Relaxed structures: YRu2GeSi

In YRu2GeSi, a fraction x of the Y atoms was replaced by Lu. Every composition used one cell of 10 atoms with 2 of these sites, and the atoms and the lattice relaxed.

YRu2GeSi (Fmm2), relaxed in r2SCAN (our DFT code):
{"group": "Fmm2", "cell": {"a": 5.937, "b": 5.938, "c": 9.677}, "sites": [["Ge", "4a", 0, 0, 0.6275], ["Ru", "8b", 0.25, 0.25, 0.255], ["Si", "4a", 0, 0, 0.3638], ["Y", "4a", 0, 0, 0.0002]]}

YRu2GeSi (Fmm2), relaxed in PBEsol (our DFT code):
{"group": "Fmm2", "cell": {"a": 5.892, "b": 5.893, "c": 9.651}, "sites": [["Ge", "4a", 0, 0, 0.6258], ["Ru", "8b", 0.25, 0.25, 0.2549], ["Si", "4a", 0, 0, 0.3654], ["Y", "4a", 0, 0, 0.0005]]}

YRu2GeSi (started in Fmm2), relaxed in rev-vdW-DF2 (VASP):
{"group": "I4mm", "cell": {"a": 4.202, "c": 9.696}, "sites": [["Ge", "2a", 0, 0, 0.3742], ["Ru", "4b", 0, 0.5, 0.2447], ["Si", "2a", 0, 0, 0.6349], ["Y", "2a", 0, 0, 0.9999]]}

YRu2GeSi (Fmm2), relaxed in r2SCAN+SOC (our DFT code):
{"group": "Fmm2", "cell": {"a": 5.936, "b": 5.937, "c": 9.68}, "sites": [["Ge", "4a", 0, 0, 0.6274], ["Ru", "8b", 0.25, 0.25, 0.255], ["Si", "4a", 0, 0, 0.3638], ["Y", "4a", 0, 0, 0.0002]]}

YRu2GeSi (Fmm2), relaxed in HISS+SOC (our DFT code):
{"group": "Fmm2", "cell": {"a": 5.936, "b": 5.937, "c": 9.512}, "sites": [["Ge", "4a", 0, 0, 0.6308], ["Ru", "8b", 0.25, 0.25, 0.255], ["Si", "4a", 0, 0, 0.3604], ["Y", "4a", 0, 0, 0.0003]]}

YRu2GeSi (Fmm2), relaxed in HSE06 (our DFT code):
{"group": "Fmm2", "cell": {"a": 5.939, "b": 5.94, "c": 9.591}, "sites": [["Ge", "4a", 0, 0, 0.6297], ["Ru", "8b", 0.25, 0.25, 0.2551], ["Si", "4a", 0, 0, 0.3616], ["Y", "4a", 0, 0, 0.0001]]}

YRu2GeSi (started in Fmm2), relaxed in AM05 (SIESTA):
{"group": "I4mm", "cell": {"a": 4.17, "c": 9.683}, "sites": [["Ge", "2a", 0, 0, 0.3758], ["Ru", "4b", 0, 0.5, 0.2448], ["Si", "2a", 0, 0, 0.6336], ["Y", "2a", 0, 0, 0.9995]]}

YLuRu4Ge2Si2 (Amm2), relaxed in PBEsol (our DFT code):
{"group": "Amm2", "cell": {"a": 5.877, "b": 5.878, "c": 9.599}, "sites": [["Ge", "2a", 0, 0, 0.3755], ["Ge", "2b", 0.5, 0, 0.8745], ["Lu", "2a", 0, 0, 0.001], ["Ru", "8f", 0.2488, 0.2499, 0.2449], ["Si", "2a", 0, 0, 0.6332], ["Si", "2b", 0.5, 0, 0.134], ["Y", "2b", 0.5, 0, 0.4994]]}

YLuRu4Ge2Si2 (Amm2), relaxed in rev-vdW-DF2 (VASP):
{"group": "Amm2", "cell": {"a": 5.929, "b": 5.93, "c": 9.644}, "sites": [["Ge", "2a", 0, 0, 0.3754], ["Ge", "2b", 0.5, 0, 0.8744], ["Lu", "2a", 0, 0, 0.0014], ["Ru", "8f", 0.2488, 0.2499, 0.2445], ["Si", "2a", 0, 0, 0.6337], ["Si", "2b", 0.5, 0, 0.1344], ["Y", "2b", 0.5, 0, 0.4998]]}

YLuRu4Ge2Si2 (Amm2), relaxed in r2SCAN+SOC (our DFT code):
{"group": "Amm2", "cell": {"a": 5.919, "b": 5.92, "c": 9.613}, "sites": [["Ge", "2a", 0, 0, 0.3742], ["Ge", "2b", 0.5, 0, 0.873], ["Lu", "2a", 0, 0, 0.0012], ["Ru", "8f", 0.2486, 0.2499, 0.2448], ["Si", "2a", 0, 0, 0.6346], ["Si", "2b", 0.5, 0, 0.1354], ["Y", "2b", 0.5, 0, 0.4995]]}

YLuRu4Ge2Si2 (Amm2), relaxed in HISS+SOC (our DFT code):
{"group": "Amm2", "cell": {"a": 5.922, "b": 5.923, "c": 9.457}, "sites": [["Ge", "2a", 0, 0, 0.3707], ["Ge", "2b", 0.5, 0, 0.8699], ["Lu", "2a", 0, 0, 0.0007], ["Ru", "8f", 0.2489, 0.2499, 0.2448], ["Si", "2a", 0, 0, 0.6383], ["Si", "2b", 0.5, 0, 0.1387], ["Y", "2b", 0.5, 0, 0.4995]]}

YLuRu4Ge2Si2 (Amm2), relaxed in HSE06 (our DFT code):
{"group": "Amm2", "cell": {"a": 5.926, "b": 5.928, "c": 9.541}, "sites": [["Ge", "2a", 0, 0, 0.3718], ["Ge", "2b", 0.5, 0, 0.8708], ["Lu", "2a", 0, 0, 0.0008], ["Ru", "8f", 0.2489, 0.2499, 0.2447], ["Si", "2a", 0, 0, 0.6372], ["Si", "2b", 0.5, 0, 0.1377], ["Y", "2b", 0.5, 0, 0.4998]]}

YLuRu4Ge2Si2 (Amm2), relaxed in AM05 (SIESTA):
{"group": "Amm2", "cell": {"a": 5.878, "b": 5.878, "c": 9.635}, "sites": [["Ge", "2a", 0, 0, 0.3771], ["Ge", "2b", 0.5, 0, 0.876], ["Lu", "2a", 0, 0, 0.0009], ["Ru", "8f", 0.2487, 0.2499, 0.2446], ["Si", "2a", 0, 0, 0.6323], ["Si", "2b", 0.5, 0, 0.1331], ["Y", "2b", 0.5, 0, 0.4994]]}

LuRu2GeSi (Fmm2), relaxed in r2SCAN (our DFT code):
{"group": "Fmm2", "cell": {"a": 5.903, "b": 5.904, "c": 9.551}, "sites": [["Ge", "4a", 0, 0, 0.6255], ["Lu", "4a", 0, 0, 0.9992], ["Ru", "8b", 0.25, 0.25, 0.2554], ["Si", "4a", 0, 0, 0.366]]}

LuRu2GeSi (Fmm2), relaxed in PBEsol (our DFT code):
{"group": "Fmm2", "cell": {"a": 5.863, "b": 5.863, "c": 9.545}, "sites": [["Ge", "4a", 0, 0, 0.6243], ["Lu", "4a", 0, 0, 0.9994], ["Ru", "8b", 0.25, 0.25, 0.2553], ["Si", "4a", 0, 0, 0.3672]]}

LuRu2GeSi (started in Fmm2), relaxed in rev-vdW-DF2 (VASP):
{"group": "I4mm", "cell": {"a": 4.183, "c": 9.593}, "sites": [["Ge", "2a", 0, 0, 0.3756], ["Lu", "2a", 0, 0, 0.0012], ["Ru", "4b", 0, 0.5, 0.2443], ["Si", "2a", 0, 0, 0.6333]]}

LuRu2GeSi (Fmm2), relaxed in r2SCAN+SOC (our DFT code):
{"group": "Fmm2", "cell": {"a": 5.901, "b": 5.902, "c": 9.549}, "sites": [["Ge", "4a", 0, 0, 0.6254], ["Lu", "4a", 0, 0, 0.9992], ["Ru", "8b", 0.25, 0.25, 0.2554], ["Si", "4a", 0, 0, 0.3661]]}

LuRu2GeSi (Fmm2), relaxed in HISS+SOC (our DFT code):
{"group": "Fmm2", "cell": {"a": 5.908, "b": 5.909, "c": 9.403}, "sites": [["Ge", "4a", 0, 0, 0.6287], ["Lu", "4a", 0, 0, 0.9997], ["Ru", "8b", 0.25, 0.25, 0.2553], ["Si", "4a", 0, 0, 0.3624]]}

LuRu2GeSi (Fmm2), relaxed in AM05 (SIESTA):
{"group": "Fmm2", "cell": {"a": 5.858, "b": 5.859, "c": 9.586}, "sites": [["Ge", "4a", 0, 0, 0.6226], ["Lu", "4a", 0, 0, 0.9994], ["Ru", "8b", 0.25, 0.25, 0.2556], ["Si", "4a", 0, 0, 0.3682]]}
